Relaxed structures: TiMoGe

In TiMoGe, every Mo atom was replaced by V, Nb or Ta. Each began in the structure of TiMoGe, and the atoms and the lattice relaxed within its symmetry.

TiMoGe (Pmmn), relaxed in r2SCAN:
{"group": "Pmmn", "origin": 2, "cell": {"a": 3.309, "b": 4.104, "c": 7.011}, "sites": [["Ge", "2a", 0.25, 0.25, 0.2197], ["Mo", "2b", 0.25, 0.75, 0.4874], ["Ti", "2a", 0.25, 0.25, 0.8501]]}

TiNbGe (Pmmn), relaxed in r2SCAN:
{"group": "Pmmn", "origin": 2, "cell": {"a": 3.597, "b": 3.911, "c": 7.246}, "sites": [["Ge", "2a", 0.25, 0.25, 0.2203], ["Nb", "2b", 0.25, 0.75, 0.494], ["Ti", "2a", 0.25, 0.25, 0.8607]]}

TiTaGe (Pmmn), relaxed in r2SCAN:
{"group": "Pmmn", "origin": 2, "cell": {"a": 3.529, "b": 4.032, "c": 7.162}, "sites": [["Ge", "2a", 0.25, 0.25, 0.2199], ["Ta", "2b", 0.25, 0.75, 0.4884], ["Ti", "2a", 0.25, 0.25, 0.8552]]}

TiNbGe (Pmmn), held on the lattice of TiMoGe, relaxed in PBEsol:
{"group": "Pmmn", "origin": 2, "cell": {"a": 3.272, "b": 4.085, "c": 6.98}, "sites": [["Ge", "2a", 0.25, 0.25, 0.2163], ["Nb", "2b", 0.25, 0.75, 0.483], ["Ti", "2a", 0.25, 0.25, 0.8556]]}

TiNbGe (Pmmn), held on the lattice of TiMoGe, relaxed in r2SCAN:
{"group": "Pmmn", "origin": 2, "cell": {"a": 3.309, "b": 4.104, "c": 7.011}, "sites": [["Ge", "2a", 0.25, 0.25, 0.2172], ["Nb", "2b", 0.25, 0.75, 0.4834], ["Ti", "2a", 0.25, 0.25, 0.8561]]}
